Relaxed structures: Sr2Rh4Sn3Bi

One point defect at a time was put into Sr2Rh4Sn3Bi: Rh vacancy (site 1 of 3); Sn vacancy (4-fold site); Sn vacancy (5-fold site). The perfect cell has 30 atoms. Its lattice was held, and the atoms relaxed.

Sr2Rh4Sn3Bi (P-4m2), relaxed in r2SCAN:
{"group": "P-4m2", "cell": {"a": 4.615, "c": 10.649}, "sites": [["Bi", "1d", 0, 0, 0.5], ["Rh", "1a", 0, 0, 0], ["Rh", "1b", 0.5, 0.5, 0], ["Rh", "2g", 0, 0.5, 0.3684], ["Sn", "1c", 0.5, 0.5, 0.5], ["Sn", "2g", 0, 0.5, 0.1219], ["Sr", "2g", 0, 0.5, 0.7577]]}

Sr2Rh4Sn3Bi (P-4m2), relaxed in PBEsol:
{"group": "P-4m2", "cell": {"a": 4.567, "c": 10.645}, "sites": [["Bi", "1d", 0, 0, 0.5], ["Rh", "1a", 0, 0, 0], ["Rh", "1b", 0.5, 0.5, 0], ["Rh", "2g", 0, 0.5, 0.3675], ["Sn", "1c", 0.5, 0.5, 0.5], ["Sn", "2g", 0, 0.5, 0.1229], ["Sr", "2g", 0, 0.5, 0.758]]}

A neutral Rh vacancy (site 1 of 3) in Sr2Rh4Sn3Bi (P-4m2), 30-atom cell, relaxed in r2SCAN:
{"group": "C222", "cell": {"a": 6.527, "b": 19.581, "c": 10.649}, "sites": [["Bi", "2d", 0, 0, 0.5], ["Bi", "4h", 0, 0.3364, 0.5], ["Rh", "2b", 0, 0.5, 0], ["Rh", "4g", 0, 0.1723, 0], ["Rh", "4g", 0, 0.3343, 0], ["Rh", "4k", 0.25, 0.25, 0.3726], ["Rh", "8l", 0.2464, 0.0816, 0.6399], ["Sn", "2c", 0, 0.5, 0.5], ["Sn", "4h", 0, 0.1651, 0.5], ["Sn", "4k", 0.25, 0.25, 0.1254], ["Sn", "8l", 0.2354, 0.0812, 0.8912], ["Sr", "4k", 0.25, 0.25, 0.7581], ["Sr", "8l", 0.2412, 0.4167, 0.2391]]}

A neutral Rh vacancy (site 1 of 3) in Sr2Rh4Sn3Bi (P-4m2), 30-atom cell, relaxed in PBEsol:
{"group": "C222", "cell": {"a": 6.458, "b": 19.375, "c": 10.645}, "sites": [["Bi", "2d", 0, 0, 0.5], ["Bi", "4h", 0, 0.3364, 0.5], ["Rh", "2b", 0, 0.5, 0], ["Rh", "4g", 0, 0.1732, 0], ["Rh", "4g", 0, 0.3347, 0], ["Rh", "4k", 0.25, 0.25, 0.372], ["Rh", "8l", 0.2463, 0.0815, 0.6416], ["Sn", "2c", 0, 0.5, 0.5], ["Sn", "4h", 0, 0.165, 0.5], ["Sn", "4k", 0.25, 0.25, 0.1271], ["Sn", "8l", 0.2311, 0.0804, 0.8917], ["Sr", "4k", 0.25, 0.25, 0.7589], ["Sr", "8l", 0.2382, 0.4165, 0.2389]]}

A neutral Sn vacancy (4-fold site) in Sr2Rh4Sn3Bi (P-4m2), 30-atom cell, relaxed in r2SCAN:
{"group": "C222", "cell": {"a": 6.527, "b": 19.581, "c": 10.649}, "sites": [["Bi", "2d", 0, 0, 0.5], ["Bi", "4h", 0, 0.3423, 0.5], ["Rh", "2a", 0, 0, 0], ["Rh", "2b", 0, 0.5, 0], ["Rh", "4g", 0, 0.1684, 0], ["Rh", "4g", 0, 0.3313, 0], ["Rh", "4k", 0.25, 0.25, 0.3746], ["Rh", "8l", 0.2317, 0.0857, 0.6372], ["Sn", "4h", 0, 0.1686, 0.5], ["Sn", "4k", 0.25, 0.25, 0.1269], ["Sn", "8l", 0.2499, 0.0843, 0.8805], ["Sr", "4k", 0.25, 0.25, 0.7554], ["Sr", "8l", 0.2484, 0.4186, 0.2448]]}

A neutral Sn vacancy (4-fold site) in Sr2Rh4Sn3Bi (P-4m2), 30-atom cell, relaxed in PBEsol:
{"group": "C222", "cell": {"a": 6.458, "b": 19.375, "c": 10.645}, "sites": [["Bi", "2d", 0, 0, 0.5], ["Bi", "4h", 0, 0.3426, 0.5], ["Rh", "2a", 0, 0, 0], ["Rh", "2b", 0, 0.5, 0], ["Rh", "4g", 0, 0.169, 0], ["Rh", "4g", 0, 0.3308, 0], ["Rh", "4k", 0.25, 0.25, 0.3749], ["Rh", "8l", 0.2336, 0.0848, 0.638], ["Sn", "4h", 0, 0.1678, 0.5], ["Sn", "4k", 0.25, 0.25, 0.129], ["Sn", "8l", 0.25, 0.0846, 0.88], ["Sr", "4k", 0.25, 0.25, 0.7547], ["Sr", "8l", 0.2489, 0.4188, 0.2437]]}

A neutral Sn vacancy (5-fold site) in Sr2Rh4Sn3Bi (P-4m2), 30-atom cell, relaxed in r2SCAN:
29
Lattice="4.6152 4.6152 0 -9.2303 4.6152 0 0 0 10.6486" pbc="T T T"
Sn -2.263 4.568 1.239
Sn -6.967 4.662 1.239
Sn 2.308 4.615 1.258
Sr -4.632 6.941 2.494
Sr 0.017 6.904 2.494
Sr 0 2.308 2.576
Rh -6.907 4.596 3.905
Rh -2.323 4.634 3.905
Rh 2.308 4.615 3.923
Sn -2.322 2.317 5.322
Bi -0.007 4.639 5.332
Sn -6.908 6.913 5.322
Bi -4.609 9.206 5.332
Bi -4.615 4.615 5.368
Sn -2.308 6.923 5.373
Rh 0 2.308 6.644
Rh -4.607 2.307 6.816
Rh -4.623 6.924 6.816
Sr 2.308 4.615 8.122
Sr -2.256 4.561 8.179
Sr -6.975 4.669 8.179
Sn 0.099 6.826 9.484
Sn -4.714 7.02 9.484
Rh -0.034 0.248 10.568
Rh -2.052 2.273 10.565
Rh 2.052 2.342 10.565
Rh 0.034 4.367 10.568
Rh -4.615 4.615 10.635
Rh -2.308 6.923 10.635

A neutral Sn vacancy (5-fold site) in Sr2Rh4Sn3Bi (P-4m2), 30-atom cell, relaxed in PBEsol:
29
Lattice="4.5668 4.5668 0 -9.1335 4.5668 0 0 0 10.6451" pbc="T T T"
Sn -2.236 4.518 1.247
Sn -6.897 4.615 1.247
Sn 2.283 4.567 1.24
Sr 0.018 6.83 2.492
Sr -4.585 6.87 2.492
Sr 0 2.283 2.56
Rh -6.839 4.556 3.895
Rh -2.295 4.578 3.895
Rh 2.283 4.567 3.897
Sn -2.286 2.287 5.335
Bi -0.002 4.574 5.339
Sn -6.847 6.847 5.335
Bi -4.565 9.126 5.339
Bi -4.567 4.567 5.372
Sn -2.283 6.85 5.372
Rh 0 2.283 6.736
Rh 0.012 6.84 6.828
Rh -4.579 6.86 6.828
Sr 2.283 4.567 8.124
Sr -2.244 4.525 8.181
Sr -6.89 4.609 8.181
Sn 0.109 6.743 9.487
Sn -4.676 6.957 9.487
Rh -0.025 0.29 10.527
Rh -1.986 2.258 10.526
Rh 1.986 2.309 10.526
Rh 0.025 4.277 10.527
Rh -4.567 4.567 10.634
Rh -2.283 6.85 10.633
